Computed properties of YTlSSe (R3m)

YTlSSe was modelled from YbTlSSe (R3m; itself made from TlYbS2 by substitution) by replacing Yb by Y.

PBE: plane-wave DFT (VASP), gave the structure
MACE-MPA-0: machine-learned potential, relaxed for itself
r2SCAN: meta-GGA DFT (VASP), at the PBE geometry

Computing times, on virtual CPUs of a shared server
Method | k-points | One run
PBE (VASP) | 10×10×10 | 2.2 min on 2 CPUs
r2SCAN (VASP) | 10×10×10 | 4.4 min on 2 CPUs
MACE-MPA-0 | n/a | under 1 s on 1 CPU
One run is the wall time to compute the 4-atom cell from scratch, at fixed geometry with those k-points, plus any analysis of its bands, orbitals and charges, which differs between methods.

Spin-orbit coupling is left out of the properties listed below, though the crystal holds Tl. The formation energy's elemental references include the S8 molecule.

The crystal is trigonal (R3m). Its primitive cell in extended XYZ format, in Å:
4
Lattice="2.0551 3.5595 0 -2.0551 3.5595 0 0 -2.373 7.6602" pbc="T T T"
S 0 0 6.174
Se 0 4.746 1.578
Y 0 4.746 7.578
Tl 0 2.373 3.82

Y has 3 S at 2.76 and 3 Se at 2.90 Å; Tl has 3 S at 3.34 and 3 Se at 3.26 Å.

At 0 K, MACE-MPA-0 finds no imaginary vibration in a supercell of 16 atoms.

Property | PBE | MACE-MPA-0 | r2SCAN
Band gap (eV) | 1.39 | n/a | 1.68
Formation energy (eV/atom) | −1.451 | −1.452 | n/a
Volume per atom (Å³) | 28.02 | 28.34 | n/a
Bulk modulus (GPa) | n/a | 36 | n/a
Harmonic-mean electron mass (m_e) | 1.401 | n/a | 1.121
Harmonic-mean hole mass (m_e) | 0.31 | n/a | 0.33

In PBE the gap is indirect; the valence edge is mainly Se p and S p.